Relaxed structures: MnS

Biaxial strain was applied to MnS in the (0001) plane. Positive strain is tensile. The atoms and the rest of the lattice relaxed, so that the only stress is the imposed one.

MnS (R-3m), -1.2% biaxial strain in the (0001) plane, spin-polarized, relaxed in PBEsol (GPAW):
{"group": "R-3m", "cell": {"a": 3.536, "c": 8.751}, "sites": [["Mn", "3a", 0, 0, 0], ["S", "3b", 0, 0, 0.5]]}

MnS (R-3m), -2.4% biaxial strain in the (0001) plane, spin-polarized, relaxed in PBEsol (GPAW):
{"group": "R-3m", "cell": {"a": 3.493, "c": 8.851}, "sites": [["Mn", "3a", 0, 0, 0], ["S", "3b", 0, 0, 0.5]]}

MnS (R-3m), -3.6% biaxial strain in the (0001) plane, spin-polarized, relaxed in PBEsol (GPAW):
{"group": "R-3m", "cell": {"a": 3.45, "c": 8.948}, "sites": [["Mn", "3a", 0, 0, 0], ["S", "3b", 0, 0, 0.5]]}

MnS (R-3m), -3.6% biaxial strain in the (0001) plane, other dimensions held, spin-polarized, relaxed in PBEsol (GPAW):
{"group": "R-3m", "cell": {"a": 3.45, "c": 8.652}, "sites": [["Mn", "3a", 0, 0, 0], ["S", "3b", 0, 0, 0.5]]}
